HfTa2TiN2 (Pm)

HfTa2TiN2 was built from HfZr2TiN2 (Pm; itself made from Hf2N by substitution) by replacing Zr by Ta.

The geometry is from r2SCAN (our DFT code, 500 eV cutoff) under symmetry constraints. Values from the hybrid HSE06 (our DFT code) follow a separate relaxation.

Computing times, on virtual CPUs of a shared AMD EPYC server
Method | k-points | One run
r2SCAN (our DFT code) | 7×12×7 | 87 s on 1 CPU
MS1 (VASP) | 7×12×7 | not given
r2SCAN+SOC (our DFT code) | 7×12×7 | 2.8 min on 2 CPUs
HSEsol (our DFT code) | 6×10×6 | 81 s on 4 CPUs
HSE06 (our DFT code) | 6×10×6 | 2.4 min on 4 CPUs
PBEsol+DMFT (w2dynamics) | 12×8×6 | not given
One run is the wall time to compute the 6-atom cell from scratch, at fixed geometry with those k-points, plus any analysis of its bands, orbitals and charges, which differs between methods. DMFT's k-points and times are for primitive cells, which can have fewer atoms, and one run covers its bands and all the iterations of its loop.

The plasma energy is the unscreened one, from the bands' slopes on the Fermi surface, which was sampled on a fine grid of its own, and not on the k-mesh. It is not the plasmon's energy, which is shifted by transitions between bands. Among metals that have been measured, Drude fits to optical data mostly come within 10% of such values for simple and noble metals. They are up to about 40% lower for transition metals and their compounds, and lower still for strongly correlated ones. The mean over directions is a root mean square. Spin-orbit coupling can matter with Hf and Ta: in tests on metals with 5d elements, it lowered the plasma energy by 5% typically and 17% at most. The resistivity is only the part that phonons cause in a perfect, ordered crystal, by the Boltzmann equation with harmonic phonons and no thermal expansion. In tests, half of 74 compounds measured 1.1 to 2 times r2SCAN's value, or 1.2 to 2.1 times PBEsol's, in part from their defects. A quarter measured more, carbides often several times as much, and a few about a third less than was computed. Spin-orbit coupling is left out, and can matter with Hf or Ta: in tests with Ta, W, Re, Ir and Pt, leaving it out put the resistivity 4 to 36% low. The mean over directions is the inverse of the mean conductivity, and is near a polycrystal's value. HSE06 tends to make a metal's bands too wide and its moments too large, so a GGA is often nearer to measurement.

Monoclinic, Pm (No. 6), with a = 4.894 Å, b = 3.026 Å, c = 5.449 Å, β = 91.1°
N 1a (0.998, 0, 0.006), 1b (0.497, 1/2, 0.489)
Ti 1a (0.244, 0, 0.344)
Ta 1a (0.756, 0, 0.656), 1b (0.744, 1/2, 0.163)
Hf 1b (0.259, 1/2, 0.841)

Formation energy (eV/atom): r2SCAN gives −1.226, HSE06 gives −1.202
Volume per atom (Å³): r2SCAN gives 13.44, HSE06 gives 13.36
Resistivity from phonons at 300 K (mean over directions), in μΩ cm: r2SCAN gives 29.3
Drude plasma energy (mean over directions), in eV: r2SCAN gives 2.97

It has no band gap in r2SCAN, and the states at the Fermi level are mainly Ta d and Ti d. It has none in HSEsol or HSE06 either. Dynamical mean-field theory (PBEsol+DMFT in w2dynamics; U = 4.6 eV and J = 0.57 eV on Ti d; a static U of 6 eV on N p) describes the paramagnet at 600 K. Such results depend on U and J, and some true Mott insulators stay metals. The paramagnet is a Fermi liquid. It has a mass enhancement of 1.0 and no large unscreened d moment.

At 0 K, r2SCAN finds no imaginary vibration in a supercell of 96 atoms.